Crystal record: Zn2Sn2BiP2As (C2)

Zn2Sn2BiP2As was modelled from Zn2Sn2P3As (C2) by replacing 33.3% of the P by Bi in an ordered pattern.

How was it computed?
The geometry is from PBEsol (our DFT code, 420 eV cutoff) under symmetry constraints. Values from the hybrid HISS (our DFT code) and the machine-learned potential PET-MAD-S 1.6 follow a separate relaxation.

Computing times, on virtual CPUs of a shared AMD EPYC server
Method | k-points | One run
PBEsol (our DFT code) | 7×7×7 | 2.3 min on 1 CPU
r2SCAN (our DFT code) | 7×7×7 | 2 min on 1 CPU
MN15-L (VASP) | 7×7×7 | not given
HISS (our DFT code) | 7×7×7 | 97 s on 8 CPUs
HSE06 (VASP) | 6×6×6 | not given
PET-MAD-S 1.6 | n/a | under 1 s on 1 CPU
One run is the wall time to compute the 8-atom cell from scratch, at fixed geometry with those k-points, plus any analysis of its bands, orbitals and charges, which differs between methods. HSE06 (VASP) takes its exact exchange from every second k-point along each axis.

Spin-orbit coupling is left out of the properties listed below, though the crystal holds Bi. The formation energy's elemental references include orthorhombic P. HISS is a doubly range-separated hybrid on PBE, with exact exchange only at middle range.

Where are the atoms?
The crystal is monoclinic (C2). Its primitive cell in extended XYZ format, in Å:
8
Lattice="6.6192 -2.9108 0.0169 6.6192 2.9108 0.0169 -2.622 0 5.2789" pbc="T T T"
Bi 5.308 1.813 2.656
P 7.919 -1.454 4.049
P 2.698 -1.454 1.263
Zn -0.483 0.129 4.882
Zn 11.099 0.129 0.431
As 6.619 -1.641 0.017
Sn 7.34 -0.046 1.973
Sn 3.276 -0.046 3.34

What does the calculation predict?
Property | Method and value
Band gap (eV) | PBEsol gives 0.00, HISS gives 0.88
Formation energy (eV/atom) | PBEsol gives −0.064, PET-MAD-S 1.6 gives −0.151
Volume per atom (Å³) | PBEsol gives 25.46, HISS gives 25.51, PET-MAD-S 1.6 gives 25.87
Bulk modulus (GPa) | PET-MAD-S 1.6 gives 57
Harmonic-mean electron mass (m_e) | HISS gives 0.067
Harmonic-mean hole mass (m_e) | HISS gives 0.14

It has no band gap in PBEsol.

What is known of its stability?
At 0 K, PBEsol finds no imaginary vibration at the zone centre. Its PBEsol energy of mixing from Zn2Sn2P3As and Zn2Sn2Bi3As in the C2 structure is +35 meV/atom.